Relaxed structures: SrCaTi2O6

In SrCaTi2O6, one Sr atom in 4 was replaced by Na, Ba or La. All runs used one cell of 40 atoms, in which the atoms and the lattice relaxed.

Na substituting for Sr in SrCaTi2O6 (I-42m), 1 in 4, relaxed in PBE:
{"group": "I-4m2", "cell": {"a": 7.737, "c": 15.707}, "sites": [["Ca", "4e", 0, 0, 0.2516], ["Ca", "4f", 0, 0.5, 0.5002], ["Na", "2a", 0, 0, 0], ["O", "8g", 0.2474, 0.2474, 0.5], ["O", "8h", 0.2498, 0.2502, 0.75], ["O", "8i", 0, 0.2054, 0.8695], ["O", "8i", 0, 0.2061, 0.3698], ["O", "8i", 0, 0.295, 0.62], ["O", "8i", 0, 0.2972, 0.1207], ["Sr", "2b", 0, 0, 0.5], ["Sr", "2c", 0, 0.5, 0.25], ["Sr", "2d", 0, 0.5, 0.75], ["Ti", "16j", 0.2474, 0.2477, 0.1239]]}

Ba substituting for Sr in SrCaTi2O6 (I-42m), 1 in 4, relaxed in PBE:
{"group": "I-4m2", "cell": {"a": 7.773, "c": 15.798}, "sites": [["Ba", "2a", 0, 0, 0], ["Ca", "4e", 0, 0, 0.2496], ["Ca", "4f", 0, 0.5, 0.5008], ["O", "8g", 0.2454, 0.2454, 0.5], ["O", "8h", 0.2472, 0.2528, 0.25], ["O", "8i", 0, 0.204, 0.3691], ["O", "8i", 0, 0.2121, 0.8672], ["O", "8i", 0, 0.2931, 0.6215], ["O", "8i", 0, 0.2945, 0.1193], ["Sr", "2b", 0, 0, 0.5], ["Sr", "2c", 0, 0.5, 0.25], ["Sr", "2d", 0, 0.5, 0.75], ["Ti", "16j", 0.2484, 0.2486, 0.3743]]}

La substituting for Sr in SrCaTi2O6 (I-42m), 1 in 4, spin-polarized, relaxed in PBE:
{"group": "I-4m2", "cell": {"a": 7.753, "c": 15.77}, "sites": [["Ca", "4e", 0, 0, 0.2492], ["Ca", "4f", 0, 0.5, 0.0006], ["La", "2a", 0, 0, 0], ["O", "8g", 0.2449, 0.2449, 0], ["O", "8h", 0.2477, 0.2523, 0.75], ["O", "8i", 0, 0.1983, 0.8731], ["O", "8i", 0, 0.204, 0.3714], ["O", "8i", 0, 0.2952, 0.1211], ["O", "8i", 0, 0.297, 0.6195], ["Sr", "2b", 0, 0, 0.5], ["Sr", "2c", 0, 0.5, 0.25], ["Sr", "2d", 0, 0.5, 0.75], ["Ti", "16j", 0.2489, 0.2491, 0.3746]]}
